Computed properties of SnZrNb2O8 (Pmm2)

This crystal was derived from HfZrTi2O8 (Pmm2; itself made from HfO2 by substitution) by replacing Hf by Sn, then replacing Ti by Nb.

PBEsol: plane-wave DFT (VASP), gave the structure
SevenNet-0: machine-learned potential, relaxed for itself

Computing times, on virtual CPUs of a shared server
Method | k-points | One run
PBEsol (VASP) | 10×10×3 | 4.5 min on 2 CPUs
SevenNet-0 | n/a | under 1 s on 1 CPU
One run is the wall time to compute the 12-atom cell from scratch, at fixed geometry with those k-points, plus any analysis of its bands, orbitals and charges, which differs between methods.

A machine-learned potential finds that this structure, once disturbed, distorts and gains at least 32 meV per atom. The density of states is a broadened average over interpolated bands, and can be 20% or more from the value at the Fermi level itself. The orbitals' densities at the program's own Fermi level add up to more than the PBEsol density of states. Two such values in three are over 10% too low, and some by half.

Property | Method and value
Formation energy (eV/atom) | PBEsol gives −2.538, SevenNet-0 gives −2.383
Volume per atom (Å³) | PBEsol gives 10.94, SevenNet-0 gives 11.95
Density of states within 0.4 eV of E_F (states/eV per atom) | PBEsol gives 0.50

It has no band gap in PBEsol, and the states at the Fermi level are mainly Nb d.

At 0 K, SevenNet-0 finds it unstable, with imaginary vibration at the zone centre (down to 115i cm⁻¹).

The crystal is orthorhombic, Pmm2 (No. 25), with a = 3.538 Å, b = 3.554 Å, c = 10.438 Å. Its sites are O 1c (1/2, 0, 0.6660), 1b (0, 1/2, 0.6097), 1b (0, 1/2, 0.8536), 1c (1/2, 0, 0.9054), 1c (1/2, 0, 0.1418), 1b (0, 1/2, 0.0896), 1b (0, 1/2, 0.3413), 1c (1/2, 0, 0.3960); Nb 1d (1/2, 1/2, 0.7501), 1a (0, 0, 0.9997); Zr 1d (1/2, 1/2, 0.2469); Sn 1a (0, 0, 0.4999).